Relaxed structures: MnFe2Co4Pt2

Biaxial strain was applied to MnFe2Co4Pt2 in the (0001) plane. Positive strain is tensile. The atoms and the rest of the lattice relaxed, so that the only stress is the imposed one.

MnFe2Co4Pt2 (P3m1), -2% biaxial strain in the (0001) plane, spin-polarized, relaxed in PBEsol:
{"group": "P3m1", "cell": {"a": 2.564, "c": 18.599}, "sites": [["Co", "1b", "1/3", "2/3", 0.2279], ["Co", "1c", "2/3", "1/3", 0.1249], ["Co", "1c", "2/3", "1/3", 0.4357], ["Co", "1c", "2/3", "1/3", 0.7813], ["Fe", "1b", "1/3", "2/3", 0.543], ["Fe", "1b", "1/3", "2/3", 0.8863], ["Mn", "1a", 0, 0, 0.3333], ["Pt", "1a", 0, 0, 0.0055], ["Pt", "1a", 0, 0, 0.6622]]}

MnFe2Co4Pt2 (P3m1), -1% biaxial strain in the (0001) plane, spin-polarized, relaxed in PBEsol:
{"group": "P3m1", "cell": {"a": 2.591, "c": 18.462}, "sites": [["Co", "1b", "1/3", "2/3", 0.2279], ["Co", "1c", "2/3", "1/3", 0.1247], ["Co", "1c", "2/3", "1/3", 0.4358], ["Co", "1c", "2/3", "1/3", 0.7816], ["Fe", "1b", "1/3", "2/3", 0.5432], ["Fe", "1b", "1/3", "2/3", 0.886], ["Mn", "1a", 0, 0, 0.3332], ["Pt", "1a", 0, 0, 0.0053], ["Pt", "1a", 0, 0, 0.6623]]}

MnFe2Co4Pt2 (P3m1), +1% biaxial strain in the (0001) plane, spin-polarized, relaxed in PBEsol:
{"group": "P3m1", "cell": {"a": 2.643, "c": 18.178}, "sites": [["Co", "1b", "1/3", "2/3", 0.2271], ["Co", "1c", "2/3", "1/3", 0.1244], ["Co", "1c", "2/3", "1/3", 0.4377], ["Co", "1c", "2/3", "1/3", 0.7822], ["Fe", "1b", "1/3", "2/3", 0.5431], ["Fe", "1b", "1/3", "2/3", 0.8852], ["Mn", "1a", 0, 0, 0.3336], ["Pt", "1a", 0, 0, 0.0045], ["Pt", "1a", 0, 0, 0.6622]]}

MnFe2Co4Pt2 (P3m1), +2% biaxial strain in the (0001) plane, spin-polarized, relaxed in PBEsol:
{"group": "P3m1", "cell": {"a": 2.669, "c": 18.058}, "sites": [["Co", "1b", "1/3", "2/3", 0.2263], ["Co", "1c", "2/3", "1/3", 0.1239], ["Co", "1c", "2/3", "1/3", 0.4387], ["Co", "1c", "2/3", "1/3", 0.7828], ["Fe", "1b", "1/3", "2/3", 0.5436], ["Fe", "1b", "1/3", "2/3", 0.8847], ["Mn", "1a", 0, 0, 0.3337], ["Pt", "1a", 0, 0, 0.004], ["Pt", "1a", 0, 0, 0.6624]]}

MnFe2Co4Pt2 (P3m1), +2% biaxial strain in the (0001) plane, other dimensions held, spin-polarized, relaxed in PBEsol:
{"group": "P3m1", "cell": {"a": 2.669, "c": 18.303}, "sites": [["Co", "1b", "1/3", "2/3", 0.2253], ["Co", "1c", "2/3", "1/3", 0.1234], ["Co", "1c", "2/3", "1/3", 0.4396], ["Co", "1c", "2/3", "1/3", 0.7827], ["Fe", "1b", "1/3", "2/3", 0.5442], ["Fe", "1b", "1/3", "2/3", 0.8848], ["Mn", "1a", 0, 0, 0.3337], ["Pt", "1a", 0, 0, 0.0036], ["Pt", "1a", 0, 0, 0.6627]]}
